Relaxed structures: AlB3N4

Hydrostatic pressure was applied to AlB3N4. The atoms and the lattice relaxed at each pressure.

AlB3N4 (Imm2), at 1 GPa, relaxed in r2SCAN+rVV10:
{"group": "Imm2", "cell": {"a": 2.63, "b": 12.467, "c": 4.689}, "sites": [["Al", "2b", 0, 0.5, 0.6665], ["B", "2a", 0, 0, 0.6699], ["B", "4d", 0, 0.2504, 0.9947], ["N", "2a", 0, 0, 0.3793], ["N", "2b", 0, 0.5, 0.3061], ["N", "4d", 0, 0.2522, 0.6611]]}

AlB3N4 (Imm2), at 1 GPa, relaxed in rVV10:
{"group": "Imm2", "cell": {"a": 2.649, "b": 12.808, "c": 4.718}, "sites": [["Al", "2b", 0, 0.5, 0.3336], ["B", "2a", 0, 0, 0.3302], ["B", "4d", 0, 0.2503, 0.0051], ["N", "2a", 0, 0, 0.6207], ["N", "2b", 0, 0.5, 0.6942], ["N", "4d", 0, 0.2518, 0.3389]]}

AlB3N4 (Imm2), at 2 GPa, relaxed in r2SCAN+rVV10:
{"group": "Imm2", "cell": {"a": 2.628, "b": 12.222, "c": 4.685}, "sites": [["Al", "2b", 0, 0.5, 0.6664], ["B", "2a", 0, 0, 0.6699], ["B", "4d", 0, 0.2505, 0.9947], ["N", "2a", 0, 0, 0.3794], ["N", "2b", 0, 0.5, 0.3061], ["N", "4d", 0, 0.2524, 0.6611]]}

AlB3N4 (Imm2), at 2 GPa, relaxed in rVV10:
{"group": "Imm2", "cell": {"a": 2.646, "b": 12.54, "c": 4.714}, "sites": [["Al", "2b", 0, 0.5, 0.6664], ["B", "2a", 0, 0, 0.6699], ["B", "4d", 0, 0.2504, 0.9948], ["N", "2a", 0, 0, 0.3795], ["N", "2b", 0, 0.5, 0.3058], ["N", "4d", 0, 0.252, 0.661]]}

AlB3N4 (Imm2), at 4 GPa, relaxed in r2SCAN+rVV10:
{"group": "Imm2", "cell": {"a": 2.623, "b": 11.845, "c": 4.679}, "sites": [["Al", "2b", 0, 0.5, 0.3336], ["B", "2a", 0, 0, 0.3299], ["B", "4d", 0, 0.2506, 0.0055], ["N", "2a", 0, 0, 0.6203], ["N", "2b", 0, 0.5, 0.6939], ["N", "4d", 0, 0.2529, 0.339]]}

AlB3N4 (Imm2), at 4 GPa, relaxed in rVV10:
{"group": "Imm2", "cell": {"a": 2.641, "b": 12.132, "c": 4.707}, "sites": [["Al", "2b", 0, 0.5, 0.6665], ["B", "2a", 0, 0, 0.67], ["B", "4d", 0, 0.2505, 0.9946], ["N", "2a", 0, 0, 0.3797], ["N", "2b", 0, 0.5, 0.3059], ["N", "4d", 0, 0.2525, 0.661]]}
